Relaxed structures: LiAg2Al

In LiAg2Al, every Li atom was replaced by Mg, Sc or Y. Each began in the structure of LiAg2Al, and the atoms and the lattice relaxed within its symmetry.

MgAg2Al (Fm-3m), relaxed in PBEsol (VASP):
{"group": "Fm-3m", "cell": {"a": 6.423}, "sites": [["Ag", "8c", 0.25, 0.25, 0.25], ["Al", "4b", 0, 0, 0.5], ["Mg", "4a", 0, 0, 0]]}

MgAg2Al (Fm-3m), relaxed in LDA (GPAW):
{"group": "Fm-3m", "cell": {"a": 6.35}, "sites": [["Ag", "8c", 0.25, 0.25, 0.25], ["Al", "4b", 0, 0, 0.5], ["Mg", "4a", 0, 0, 0]]}

MgAg2Al (Fm-3m), relaxed in LAK (VASP):
{"group": "Fm-3m", "cell": {"a": 6.577}, "sites": [["Ag", "8c", 0.25, 0.25, 0.25], ["Al", "4b", 0, 0, 0.5], ["Mg", "4a", 0, 0, 0]]}

ScAg2Al (Fm-3m), relaxed in PBEsol (VASP):
{"group": "Fm-3m", "cell": {"a": 6.511}, "sites": [["Ag", "8c", 0.25, 0.25, 0.25], ["Al", "4b", 0, 0, 0.5], ["Sc", "4a", 0, 0, 0]]}

ScAg2Al (Fm-3m), relaxed in LDA (GPAW):
{"group": "Fm-3m", "cell": {"a": 6.438}, "sites": [["Ag", "8c", 0.25, 0.25, 0.25], ["Al", "4b", 0, 0, 0.5], ["Sc", "4a", 0, 0, 0]]}

ScAg2Al (Fm-3m), relaxed in LAK (VASP):
{"group": "Fm-3m", "cell": {"a": 6.686}, "sites": [["Ag", "8c", 0.25, 0.25, 0.25], ["Al", "4b", 0, 0, 0.5], ["Sc", "4a", 0, 0, 0]]}

YAg2Al (Fm-3m), relaxed in LDA (GPAW):
{"group": "Fm-3m", "cell": {"a": 6.665}, "sites": [["Ag", "8c", 0.25, 0.25, 0.25], ["Al", "4b", 0, 0, 0.5], ["Y", "4a", 0, 0, 0]]}

YAg2Al (Fm-3m), relaxed in LAK (VASP):
{"group": "Fm-3m", "cell": {"a": 6.93}, "sites": [["Ag", "8c", 0.25, 0.25, 0.25], ["Al", "4b", 0, 0, 0.5], ["Y", "4a", 0, 0, 0]]}

ScAg2Al (Fm-3m), held on the lattice of LiAg2Al, relaxed in PBEsol (VASP):
{"group": "Fm-3m", "cell": {"a": 6.235}, "sites": [["Ag", "8c", 0.25, 0.25, 0.25], ["Al", "4b", 0, 0, 0.5], ["Sc", "4a", 0, 0, 0]]}

ScAg2Al (Fm-3m), held on the lattice of LiAg2Al, relaxed in LDA (GPAW):
{"group": "Fm-3m", "cell": {"a": 6.165}, "sites": [["Ag", "8c", 0.25, 0.25, 0.25], ["Al", "4b", 0, 0, 0.5], ["Sc", "4a", 0, 0, 0]]}

ScAg2Al (Fm-3m), held on the lattice of LiAg2Al, relaxed in LAK (VASP):
{"group": "Fm-3m", "cell": {"a": 6.431}, "sites": [["Ag", "8c", 0.25, 0.25, 0.25], ["Al", "4b", 0, 0, 0.5], ["Sc", "4a", 0, 0, 0]]}
